Relaxed structures: Al4HfZrC5

Biaxial strain was applied to Al4HfZrC5 in the (0001) plane. Positive strain is tensile. The atoms and the rest of the lattice relaxed, so that the only stress is the imposed one.

Al4HfZrC5 (R3m), -1% biaxial strain in the (0001) plane, relaxed in r2SCAN (VASP):
{"group": "R3m", "cell": {"a": 3.294, "c": 41.052}, "sites": [["Al", "3a", 0, 0, 0.0888], ["Al", "3a", 0, 0, 0.189], ["Al", "3a", 0, 0, 0.8108], ["Al", "3a", 0, 0, 0.9109], ["C", "3a", 0, 0, 0.0008], ["C", "3a", 0, 0, 0.136], ["C", "3a", 0, 0, 0.2663], ["C", "3a", 0, 0, 0.7333], ["C", "3a", 0, 0, 0.8638], ["Hf", "3a", 0, 0, 0.3664], ["Zr", "3a", 0, 0, 0.6339]]}

Al4HfZrC5 (R3m), -2% biaxial strain in the (0001) plane, relaxed in r2SCAN (VASP):
{"group": "R3m", "cell": {"a": 3.261, "c": 41.223}, "sites": [["Al", "3a", 0, 0, 0.0889], ["Al", "3a", 0, 0, 0.1889], ["Al", "3a", 0, 0, 0.8109], ["Al", "3a", 0, 0, 0.9109], ["C", "3a", 0, 0, 0.0008], ["C", "3a", 0, 0, 0.1358], ["C", "3a", 0, 0, 0.2662], ["C", "3a", 0, 0, 0.7333], ["C", "3a", 0, 0, 0.8639], ["Hf", "3a", 0, 0, 0.3664], ["Zr", "3a", 0, 0, 0.6339]]}

Al4HfZrC5 (R3m), -3% biaxial strain in the (0001) plane, relaxed in r2SCAN (VASP):
{"group": "R3m", "cell": {"a": 3.228, "c": 41.4}, "sites": [["Al", "3a", 0, 0, 0.0892], ["Al", "3a", 0, 0, 0.1891], ["Al", "3a", 0, 0, 0.8111], ["Al", "3a", 0, 0, 0.9111], ["C", "3a", 0, 0, 0.136], ["C", "3a", 0, 0, 0.2666], ["C", "3a", 0, 0, 0.7338], ["C", "3a", 0, 0, 0.8643], ["C", "3a", 0, 0, 0.9992], ["Hf", "3a", 0, 0, 0.6336], ["Zr", "3a", 0, 0, 0.3661]]}

Al4HfZrC5 (R3m), -3% biaxial strain in the (0001) plane, other dimensions held, relaxed in r2SCAN (VASP):
{"group": "R3m", "cell": {"a": 3.228, "c": 40.88}, "sites": [["Al", "3a", 0, 0, 0.0893], ["Al", "3a", 0, 0, 0.1891], ["Al", "3a", 0, 0, 0.8111], ["Al", "3a", 0, 0, 0.911], ["C", "3a", 0, 0, 0.1362], ["C", "3a", 0, 0, 0.2664], ["C", "3a", 0, 0, 0.734], ["C", "3a", 0, 0, 0.8641], ["C", "3a", 0, 0, 0.9992], ["Hf", "3a", 0, 0, 0.6335], ["Zr", "3a", 0, 0, 0.3662]]}
